Crystal record: Nb2Br3Cl5 (P1)

Nb2Br3Cl5 was derived from NbCl4 (C2/m) by replacing 37.5% of the Cl by Br in an ordered pattern.

Method
We optimised the atoms and lattice with plane-wave PBE+D3(BJ). We then ran the hybrid HSE06+D3(BJ)-ATM on the result. For comparison we relaxed it with the machine-learned potential PET-MAD-S 1.6+D3(BJ).

Computing times, on virtual CPUs of a shared Intel Xeon (Granite Rapids) server
Method | k-points | One run
PBE+D3(BJ) | 5×5×5 | 4.4 min on 1 CPU
r2SCAN+D3(BJ)-ATM | 5×5×5 | 2.7 min on 2 CPUs
HSE06+D3(BJ)-ATM | 3×3×3 | 8 min on 2 CPUs
PET-MAD-S 1.6+D3(BJ) | n/a | under 1 s on 1 CPU
One run is the wall time to compute the 10-atom cell from scratch, at fixed geometry with those k-points, plus any analysis of its bands, orbitals and charges, which differs between methods.

The formation energy's elemental references include the Br2 molecule.

Structure
The crystal is triclinic (P1). Its primitive cell in POSCAR format:
Nb2Br3Cl5
1.0
5.9686 -3.4122 -0.0917
5.9994 3.4666 -0.1293
-5.5224 -0.0591 6.4803
Cl Br Nb
5 3 2
Direct
0.3175 0.3164 0.8576
0.6834 0.6841 0.1473
0.2117 0.2093 0.1671
0.7887 0.7912 0.8357
0.7856 0.2866 0.3031
0.7216 0.2089 0.6824
0.2139 0.7074 0.6805
0.2773 0.7953 0.3223
0.2201 0.7803 0.0027
0.7801 0.2206 0.0013

Properties
Band gap (eV): PBE+D3(BJ) gives 0.86, HSE06+D3(BJ)-ATM gives 1.87
Formation energy (eV/atom): PBE+D3(BJ) gives −1.288, PET-MAD-S 1.6+D3(BJ) gives −1.465
Volume per atom (Å³): PBE+D3(BJ) gives 26.25, PET-MAD-S 1.6+D3(BJ) gives 26.29
Bulk modulus (GPa): PBE+D3(BJ) gives 16, PET-MAD-S 1.6+D3(BJ) gives 17

In PBE+D3(BJ) the gap is nearly direct; the valence edge is mainly Nb d; the conduction edge is mainly Nb d.

Stability
At 0 K, PBE+D3(BJ) finds no imaginary vibration at the zone centre. Its PBE+D3(BJ) energy of mixing from NbCl4 and NbBr4 in the C2/m structure is +12 meV/atom.